Relaxed structures: Hf2GeSiO8

The amount of N in Hf2GeSiO8 was varied, by putting it in place of one O atom (next to 1 Si) in cells of 48 and 12 atoms. In each cell the atoms and the lattice relaxed.

Hf2GeSiO8 (I-4m2), relaxed in PBEsol:
{"group": "I-4m2", "cell": {"a": 6.633, "c": 6.105}, "sites": [["Ge", "2b", 0, 0, 0.5], ["Hf", "2a", 0, 0, 0], ["Hf", "2c", 0, 0.5, 0.25], ["O", "8i", 0, 0.1889, 0.3023], ["O", "8i", 0, 0.3167, 0.9301], ["Si", "2d", 0, 0.5, 0.75]]}

N substituting for O (next to 1 Si) in Hf2GeSiO8 (I-4m2), 3.12% N, spin-polarized, relaxed in PBEsol:
48
Lattice="-6.6687 0 6.1319 -6.6364 0 -6.0969 -0.0161 -6.6335 6.1144" pbc="T T T"
O -6.642 -1.258 -4.255
Ge -6.64 0 -3.053
O -7.892 0 -1.852
O -5.379 0 -1.846
Si -6.648 -3.318 -1.516
Hf -9.968 0 -1.507
Hf -3.32 0 -1.507
O -6.659 -4.53 -0.412
O -6.648 -2.1 -0.417
Ge -9.985 -3.317 0.035
Ge -3.333 -3.317 0.018
Hf -6.612 0 -0.001
N -8.75 0 0.441
O -4.518 0 0.437
O -2.098 0 0.433
O -11.244 0 0.478
O -11.241 -3.32 1.241
O -8.728 -3.294 1.238
O -4.588 -3.313 1.224
O -2.076 -3.34 1.22
Hf -6.657 -3.316 1.542
Si -3.309 0 1.54
Si -10.038 0 1.585
O -6.659 -5.375 1.859
O -6.628 -1.257 1.861
O -3.316 -1.22 2.633
O -9.969 -5.413 2.65
O -3.376 -5.411 2.656
O -10.029 -1.223 2.674
Hf -9.988 -3.32 3.089
Hf -3.335 -3.313 3.072
Ge -6.663 0 3.066
O -12.095 -3.321 3.521
O -7.882 -3.315 3.502
O -5.443 -3.312 3.504
O -1.23 -3.319 3.485
O -7.929 0 4.266
O -5.415 0 4.284
Si -6.664 -3.315 4.598
O -9.994 -4.575 4.944
O -3.333 -4.566 4.921
O -9.985 -2.068 4.939
O -3.341 -2.058 4.927
O -6.664 -4.533 5.698
O -6.675 -2.104 5.702
Hf -6.676 0 6.121
Hf -6.674 -3.317 7.656
O -6.644 -5.376 7.976

N substituting for O (next to 1 Si) in Hf2GeSiO8 (I-4m2), 12.5% N, spin-polarized, relaxed in PBEsol:
12
Lattice="-3.387 3.3177 3.1082 3.3202 -3.3177 3.0358 3.387 3.3177 -3.1082" pbc="T T T"
O 3.399 2.053 -1.24
Ge 3.343 3.318 -0.041
O 2.1 0 0.419
N 4.602 0 0.381
O 2.074 3.318 1.15
Si 3.304 0 1.523
Hf -0.008 3.318 1.535
O 0.012 1.265 1.868
O 3.293 -1.225 2.611
O 3.293 1.225 2.611
Hf -3.355 3.318 3.087
O 1.219 0 4.274
